Relaxed structures: Y2Ir3Ga

In Y2Ir3Ga, one Ga atom in 6 was replaced by Si or Zn. All runs used one cell of 36 atoms, in which the atoms and the lattice relaxed.

Y2Ir3Ga (P63/mmc), relaxed in r2SCAN+SOC:
{"group": "P6_3/mmc", "cell": {"a": 5.515, "c": 8.117}, "sites": [["Ga", "2a", 0, 0, 0], ["Ir", "6h", 0.1699, 0.3398, 0.75], ["Y", "4f", "1/3", "2/3", 0.0631]]}

Y2Ir3Ga (P63/mmc), relaxed in HISS:
{"group": "P6_3/mmc", "cell": {"a": 5.537, "c": 7.952}, "sites": [["Ga", "2a", 0, 0, 0], ["Ir", "6h", 0.1692, 0.3384, 0.25], ["Y", "4f", "1/3", "2/3", 0.5609]]}

Y2Ir3Ga (P63/mmc), relaxed in HSE06:
{"group": "P6_3/mmc", "cell": {"a": 5.54, "c": 8.0}, "sites": [["Ga", "2a", 0, 0, 0], ["Ir", "6h", 0.1697, 0.3394, 0.75], ["Y", "4f", "1/3", "2/3", 0.0612]]}

Si substituting for Ga in Y2Ir3Ga (P63/mmc), 1 in 6, relaxed in r2SCAN:
{"group": "R-3", "cell": {"a": 9.58, "c": 24.098}, "sites": [["Ga", "3b", 0, 0, 0.5], ["Ga", "6c", 0, 0, 0.1646], ["Ga", "6c", 0, 0, 0.3332], ["Ir", "18f", 0.0001, 0.1691, 0.9203], ["Ir", "18f", 0.0011, 0.8311, 0.751], ["Ir", "18f", 0.0011, 0.171, 0.5831], ["Si", "3a", 0, 0, 0], ["Y", "18f", 0.0001, 0.3331, 0.8126], ["Y", "18f", 0.0003, 0.3329, 0.3544]]}

Si substituting for Ga in Y2Ir3Ga (P63/mmc), 1 in 6, relaxed in PBEsol:
{"group": "R-3", "cell": {"a": 9.495, "c": 24.056}, "sites": [["Ga", "3b", 0, 0, 0.5], ["Ga", "6c", 0, 0, 0.1646], ["Ga", "6c", 0, 0, 0.3332], ["Ir", "18f", 0.0001, 0.1696, 0.9203], ["Ir", "18f", 0.0009, 0.1712, 0.5831], ["Ir", "18f", 0.001, 0.8306, 0.7511], ["Si", "3a", 0, 0, 0], ["Y", "18f", 0, 0.6665, 0.521], ["Y", "18f", 0.0004, 0.3329, 0.3547]]}

Si substituting for Ga in Y2Ir3Ga (P63/mmc), 1 in 6, relaxed in r2SCAN+SOC:
{"group": "R-3", "cell": {"a": 9.552, "c": 24.231}, "sites": [["Ga", "3b", 0, 0, 0.5], ["Ga", "6c", 0, 0, 0.1645], ["Ga", "6c", 0, 0, 0.3332], ["Ir", "18f", 0.0001, 0.8308, 0.0797], ["Ir", "18f", 0.0008, 0.8311, 0.7511], ["Ir", "18f", 0.001, 0.1708, 0.5831], ["Si", "3a", 0, 0, 0], ["Y", "18f", 0.0002, 0.3331, 0.8124], ["Y", "18f", 0.0002, 0.3338, 0.0212]]}

Si substituting for Ga in Y2Ir3Ga (P63/mmc), 1 in 6, relaxed in HISS:
{"group": "R-3", "cell": {"a": 9.591, "c": 23.731}, "sites": [["Ga", "3b", 0, 0, 0.5], ["Ga", "6c", 0, 0, 0.1645], ["Ga", "6c", 0, 0, 0.3333], ["Ir", "18f", 0, 0.8319, 0.0794], ["Ir", "18f", 0.0012, 0.832, 0.7511], ["Ir", "18f", 0.0013, 0.1704, 0.5831], ["Si", "3a", 0, 0, 0], ["Y", "18f", 0, 0.3328, 0.8132], ["Y", "18f", 0.0003, 0.3328, 0.3539]]}

Si substituting for Ga in Y2Ir3Ga (P63/mmc), 1 in 6, relaxed in HSE06:
{"group": "R-3", "cell": {"a": 9.595, "c": 23.883}, "sites": [["Ga", "3b", 0, 0, 0.5], ["Ga", "6c", 0, 0, 0.1644], ["Ga", "6c", 0, 0, 0.3333], ["Ir", "18f", 0, 0.8314, 0.9206], ["Ir", "18f", 0.0012, 0.1698, 0.7511], ["Ir", "18f", 0.0013, 0.8304, 0.5831], ["Si", "3a", 0, 0, 0], ["Y", "18f", 0, 0.3329, 0.1869], ["Y", "18f", 0.0002, 0.6674, 0.354]]}

Zn substituting for Ga in Y2Ir3Ga (P63/mmc), 1 in 6, relaxed in r2SCAN:
{"group": "R-3", "cell": {"a": 9.569, "c": 24.257}, "sites": [["Ga", "3b", 0, 0, 0.5], ["Ga", "6c", 0, 0, 0.168], ["Ga", "6c", 0, 0, 0.3334], ["Ir", "18f", 0, 0.1706, 0.7494], ["Ir", "18f", 0, 0.1685, 0.0846], ["Ir", "18f", 0.0001, 0.83, 0.5834], ["Y", "18f", 0.0001, 0.3323, 0.9793], ["Y", "18f", 0.0002, 0.3338, 0.8541], ["Zn", "3a", 0, 0, 0]]}

Zn substituting for Ga in Y2Ir3Ga (P63/mmc), 1 in 6, relaxed in PBEsol:
{"group": "R-3", "cell": {"a": 9.483, "c": 24.216}, "sites": [["Ga", "3b", 0, 0, 0.5], ["Ga", "6c", 0, 0, 0.1679], ["Ga", "6c", 0, 0, 0.3335], ["Ir", "18f", 0, 0.1709, 0.7494], ["Ir", "18f", 0.0001, 0.169, 0.0845], ["Ir", "18f", 0.0001, 0.8297, 0.5834], ["Y", "18f", 0, 0.3322, 0.979], ["Y", "18f", 0.0002, 0.3338, 0.8544], ["Zn", "3a", 0, 0, 0]]}

Zn substituting for Ga in Y2Ir3Ga (P63/mmc), 1 in 6, relaxed in r2SCAN+SOC:
{"group": "R-3", "cell": {"a": 9.537, "c": 24.422}, "sites": [["Ga", "3b", 0, 0, 0.5], ["Ga", "6c", 0, 0, 0.1681], ["Ga", "6c", 0, 0, 0.3334], ["Ir", "18f", 0, 0.1683, 0.0846], ["Ir", "18f", 0.0001, 0.1707, 0.7494], ["Ir", "18f", 0.0002, 0.8302, 0.5835], ["Y", "18f", 0, 0.3324, 0.979], ["Y", "18f", 0.0001, 0.3339, 0.8544], ["Zn", "3a", 0, 0, 0]]}

Zn substituting for Ga in Y2Ir3Ga (P63/mmc), 1 in 6, relaxed in HISS:
{"group": "R-3", "cell": {"a": 9.576, "c": 23.93}, "sites": [["Ga", "3b", 0, 0, 0.5], ["Ga", "6c", 0, 0, 0.1681], ["Ga", "6c", 0, 0, 0.3334], ["Ir", "18f", 0.0001, 0.17, 0.2507], ["Ir", "18f", 0.0001, 0.1681, 0.915], ["Ir", "18f", 0.0002, 0.831, 0.4165], ["Y", "18f", 0, 0.3336, 0.1463], ["Y", "18f", 0, 0.6677, 0.9798], ["Zn", "3a", 0, 0, 0]]}

Zn substituting for Ga in Y2Ir3Ga (P63/mmc), 1 in 6, relaxed in HSE06:
{"group": "R-3", "cell": {"a": 9.582, "c": 24.069}, "sites": [["Ga", "3b", 0, 0, 0.5], ["Ga", "6c", 0, 0, 0.1682], ["Ga", "6c", 0, 0, 0.3334], ["Ir", "18f", 0.0001, 0.8296, 0.2507], ["Ir", "18f", 0.0001, 0.8315, 0.915], ["Ir", "18f", 0.0001, 0.1698, 0.4165], ["Y", "18f", 0.0001, 0.3324, 0.9796], ["Y", "18f", 0.0001, 0.3337, 0.8538], ["Zn", "3a", 0, 0, 0]]}
